Relaxed structures: GdTaO4

The amount of Hf in GdTaO4 was varied, by putting it in place of one Ta atom in cells of 48 and 24 atoms. In each cell the atoms and the lattice relaxed.

GdTaO4 (P2/c), spin-polarized, relaxed in PBE0:
{"group": "P2/c", "cell": {"a": 5.168, "b": 5.528, "c": 5.35, "beta": 96.73}, "sites": [["Gd", "2e", 0, 0.2328, 0.75], ["O", "4g", 0.253, 0.0907, 0.1054], ["O", "4g", 0.2731, 0.4359, 0.4952], ["Ta", "2f", 0.5, 0.3106, 0.25]]}

Hf substituting for Ta in GdTaO4 (P2/c), 12.5% Hf, spin-polarized, relaxed in PBEsol:
{"group": "C2", "cell": {"a": 13.959, "b": 10.93, "c": 10.313, "beta": 130.56}, "sites": [["Gd", "4c", 0.0013, 0.4933, 0.2494], ["Gd", "4c", 0.0026, 0.9918, 0.7516], ["Gd", "4c", 0.2494, 0.7589, 0.9986], ["Gd", "4c", 0.2495, 0.2561, 0.4993], ["Hf", "2a", 0, 0.7241, 0], ["O", "4c", 0.0726, 0.3337, 0.9493], ["O", "4c", 0.0737, 0.8317, 0.4496], ["O", "4c", 0.0745, 0.3337, 0.4508], ["O", "4c", 0.0799, 0.8408, 0.9486], ["O", "4c", 0.1192, 0.1536, 0.2343], ["O", "4c", 0.1192, 0.6545, 0.7345], ["O", "4c", 0.1202, 0.1561, 0.7346], ["O", "4c", 0.1227, 0.651, 0.242], ["O", "4c", 0.1282, 0.0948, 0.5131], ["O", "4c", 0.1313, 0.0966, 0.0154], ["O", "4c", 0.1314, 0.5934, 0.5176], ["O", "4c", 0.1331, 0.5958, 0.0164], ["O", "4c", 0.1739, 0.9141, 0.2952], ["O", "4c", 0.1742, 0.4169, 0.7984], ["O", "4c", 0.1768, 0.9166, 0.7969], ["O", "4c", 0.1772, 0.4152, 0.3011], ["Ta", "2a", 0, 0.2211, 0], ["Ta", "2b", 0, 0.222, 0.5], ["Ta", "2b", 0, 0.721, 0.5], ["Ta", "4c", 0.2491, 0.0271, 0.2483], ["Ta", "4c", 0.2494, 0.5304, 0.2515]]}

Hf substituting for Ta in GdTaO4 (P2/c), 12.5% Hf, spin-polarized, relaxed in PBE0:
{"group": "C2", "cell": {"a": 14.007, "b": 11.07, "c": 10.364, "beta": 130.49}, "sites": [["Gd", "4c", 0, 0.9941, 0.2531], ["Gd", "4c", 0.002, 0.4915, 0.2514], ["Gd", "4c", 0.2474, 0.2601, 0.9996], ["Gd", "4c", 0.2494, 0.7578, 0.4994], ["Hf", "2a", 0, 0.7122, 0], ["O", "4c", 0.0708, 0.3295, 0.9476], ["O", "4c", 0.0714, 0.8288, 0.4469], ["O", "4c", 0.0729, 0.8362, 0.9431], ["O", "4c", 0.0733, 0.3302, 0.4496], ["O", "4c", 0.1219, 0.1586, 0.7353], ["O", "4c", 0.1228, 0.1565, 0.2361], ["O", "4c", 0.1232, 0.6583, 0.7368], ["O", "4c", 0.1253, 0.65, 0.2446], ["O", "4c", 0.1259, 0.093, 0.5136], ["O", "4c", 0.1268, 0.5918, 0.5154], ["O", "4c", 0.1268, 0.0931, 0.0134], ["O", "4c", 0.131, 0.5943, 0.0153], ["O", "4c", 0.1767, 0.9195, 0.2979], ["O", "4c", 0.1775, 0.4209, 0.8017], ["O", "4c", 0.1777, 0.9211, 0.8001], ["O", "4c", 0.1792, 0.4178, 0.3018], ["Ta", "2a", 0, 0.2185, 0], ["Ta", "2b", 0, 0.2212, 0.5], ["Ta", "2b", 0, 0.7194, 0.5], ["Ta", "4c", 0.2499, 0.5303, 0.7505], ["Ta", "4c", 0.2499, 0.031, 0.7482]]}

Hf substituting for Ta in GdTaO4 (P2/c), 12.5% Hf, spin-polarized, relaxed in HSE06:
{"group": "C2", "cell": {"a": 14.006, "b": 11.075, "c": 10.365, "beta": 130.5}, "sites": [["Gd", "4c", 0.0001, 0.9939, 0.747], ["Gd", "4c", 0.002, 0.4915, 0.2513], ["Gd", "4c", 0.2474, 0.2601, 0.9997], ["Gd", "4c", 0.2494, 0.7579, 0.4995], ["Hf", "2a", 0, 0.7126, 0], ["O", "4c", 0.0707, 0.3293, 0.9475], ["O", "4c", 0.0713, 0.8286, 0.4468], ["O", "4c", 0.0732, 0.33, 0.4495], ["O", "4c", 0.0733, 0.836, 0.943], ["O", "4c", 0.1221, 0.1587, 0.7354], ["O", "4c", 0.123, 0.1565, 0.2362], ["O", "4c", 0.1234, 0.6583, 0.7368], ["O", "4c", 0.1253, 0.6503, 0.2446], ["O", "4c", 0.1257, 0.093, 0.5135], ["O", "4c", 0.1267, 0.093, 0.0132], ["O", "4c", 0.1267, 0.5917, 0.5154], ["O", "4c", 0.1308, 0.5943, 0.0153], ["O", "4c", 0.1766, 0.9195, 0.2977], ["O", "4c", 0.1775, 0.421, 0.8019], ["O", "4c", 0.1778, 0.9212, 0.8], ["O", "4c", 0.1793, 0.4181, 0.302], ["Ta", "2a", 0, 0.2183, 0], ["Ta", "2b", 0, 0.221, 0.5], ["Ta", "2b", 0, 0.7192, 0.5], ["Ta", "4c", 0.2499, 0.5303, 0.7505], ["Ta", "4c", 0.25, 0.0312, 0.7482]]}

Hf substituting for Ta in GdTaO4 (P2/c), 25% Hf, spin-polarized, relaxed in PBEsol:
24
Lattice="-4.5661 0 -5.3177 5.17 5.4551 0.0157 5.17 -5.4551 0.0157" pbc="T T T"
O -0.801 2.416 -5.257
O -0.79 -3.051 -5.195
O -3.297 0.425 -4.813
O 1.897 0.418 -4.76
Ta 3.041 -3.784 -3.984
Gd 0.453 -1.278 -3.977
Gd 5.623 -1.3 -3.961
Ta 3.035 1.671 -3.954
O -0.991 0.418 -3.193
O 4.203 0.425 -3.14
O 1.696 -3.051 -2.758
O 1.707 2.416 -2.696
O 4.104 -2.455 -2.613
O 4.075 3.044 -2.562
O 1.471 -0.372 -2.165
O 6.726 -0.445 -2.102
Hf 2.736 -1.637 -1.318
Gd 0.132 1.287 -1.345
Gd 5.34 1.287 -1.29
Ta 2.736 3.79 -1.318
O 4.001 -0.372 -0.471
O 9.086 -0.445 -0.502
O 6.567 -2.411 -0.057
O 6.538 3 -0.007

Hf substituting for Ta in GdTaO4 (P2/c), 25% Hf, spin-polarized, relaxed in PBE0:
24
Lattice="-4.5771 0 -5.3372 5.201 5.5338 -0.0002 5.201 -5.5338 -0.0002" pbc="T T T"
O -0.791 -3.092 -5.263
O 1.988 3.053 -5.33
O -3.308 0.497 -4.795
O 1.9 0.474 -4.759
Ta 3.081 -3.814 -4.019
Gd 0.468 -1.286 -4.003
Gd 5.669 -1.293 -4.003
Ta 3.056 1.72 -3.987
O -0.964 0.474 -3.247
O 4.244 0.497 -3.211
O 1.726 -3.092 -2.743
O 4.149 -2.481 -2.676
O 1.759 2.389 -2.656
O 4.093 3.136 -2.633
O 6.764 -0.503 -2.113
O 1.487 -0.425 -2.108
Hf 2.757 -1.78 -1.334
Gd 0.123 1.322 -1.329
Gd 5.39 1.322 -1.34
Ta 2.757 3.818 -1.334
O 9.151 -0.503 -0.556
O 4.026 -0.425 -0.561
O 6.621 -2.398 -0.036
O 3.754 2.389 -0.013

Hf substituting for Ta in GdTaO4 (P2/c), 25% Hf, spin-polarized, relaxed in HSE06:
24
Lattice="-4.5819 0 -5.3367 5.2027 5.5334 0.003 5.2027 -5.5334 0.003" pbc="T T T"
O -0.796 -3.094 -5.261
O 1.987 3.054 -5.327
O -3.31 0.495 -4.799
O 1.899 0.474 -4.754
Ta 3.078 -3.814 -4.015
Gd 0.466 -1.289 -4
Gd 5.668 -1.295 -3.997
Ta 3.056 1.719 -3.982
O -0.968 0.474 -3.247
O 4.241 0.495 -3.202
O 1.727 -3.094 -2.74
O 4.147 -2.479 -2.67
O 1.756 2.393 -2.656
O 4.093 3.133 -2.629
O 6.765 -0.503 -2.108
O 1.483 -0.424 -2.113
Hf 2.757 -1.771 -1.332
Gd 0.122 1.321 -1.331
Gd 5.391 1.321 -1.332
Ta 2.757 3.818 -1.332
O 9.153 -0.503 -0.55
O 4.03 -0.424 -0.551
O 6.623 -2.401 -0.032
O 3.757 2.393 -0.007
